Orthorhombic Nb3Fe2Ga6 from first principles

The starting structure is that of Zr3Mn2Ga6 (Pmmn), with Mn replaced by Fe, and Zr replaced by Nb.

VASP relaxed the atoms and the lattice in PBE, with PBE PAW potentials (Fe_pv, Ga_d, Nb_pv), a 520 eV cutoff, Gaussian smearing of 0.1 eV and 5×3×4 k-points along the computed cell's own vectors. The spins are collinear and spin–orbit coupling is left out, so no moment has an orbital part. An atom's moment is the part within a sphere round it, so the atoms' moments needn't add up to the cell's. In a test, such moments on V to Ni lay typically 0.2 to 0.4 μB from measured ordered moments. In a test, a search of spin orders like the one below ended with antiparallel spins for three in four known antiferromagnets, and with parallel ones for seven in eight ferromagnets.

Computing times, on virtual CPUs of a shared server
Method | k-points | Work | Runs | Total CPU time
PBE (VASP) | 5×3×4 | 1 cell of 22 atoms, relaxed | 6 | 8.3 h
A total includes any relaxation, mostly from another method's geometry, and further runs for band edges, spin states, other properties or references, whose cells and meshes can differ.

The PBE formation energy is against the pure elements, each relaxed by the same method, and has no fitted corrections. In a test on known compounds, such values lay typically 0.05 eV per atom from measured enthalpies, and over 0.18 in one case of ten. It doesn't show whether the crystal is stable against other compounds.

Net spin moment of the 22-atom cell: PBE gives 0.00 μB
Formation energy: PBE gives −0.251 eV/atom
Volume: PBE gives 15.36 Å³ per atom

In PBE the state given has antiparallel spins that cancel, and no gap or one of under 0.1 eV. Its spins started with sizes of 3 μB on Fe. The crystal was first relaxed from a start with parallel spins, and two other patterns of signs were then tried at that geometry. The lower lay 19 meV per atom of Fe below the first state, so it was relaxed in its turn and is the one given. The first had parallel spins, with a net moment of 8.02 μB for this cell. An order that wasn't tried may lie lower. The relaxation kept the symmetry of the atoms and their starting spins. Any distortions of under 0.02 Å were then averaged out.

The crystal is orthorhombic (Pmmn). Its 22-atom cell in extended XYZ format, in Å:
22
Lattice="5.2109 0 0 0 8.5147 0 0 0 7.6138" pbc="T T T"
Fe 1.303 2.129 3.807
Fe 1.303 6.386 3.807
Fe 3.908 2.129 3.807
Fe 3.908 6.386 3.807
Ga 2.605 1.626 1.755
Ga 2.605 6.889 1.755
Ga 0 2.631 5.859
Ga 0 5.883 5.859
Ga 2.605 4.257 4.827
Ga 0 0 2.787
Ga 0 4.257 3.271
Ga 2.605 0 4.342
Ga 1.358 4.257 7.355
Ga 3.853 4.257 7.355
Ga 1.247 0 0.259
Ga 3.964 0 0.259
Nb 2.605 6.661 6.414
Nb 2.605 1.853 6.414
Nb 0 6.111 1.2
Nb 0 2.404 1.2
Nb 2.605 4.257 2.167
Nb 0 0 5.447

Spin moments in μB, in the same order of atoms:
PBE: 2.06 −2.06 2.06 −2.06 −0.02 0.02 −0.02 0.02 0.00 0.00 0.00 0.00 0.00 0.00 0.00 0.00 −0.06 0.06 −0.06 0.06 0.00 0.00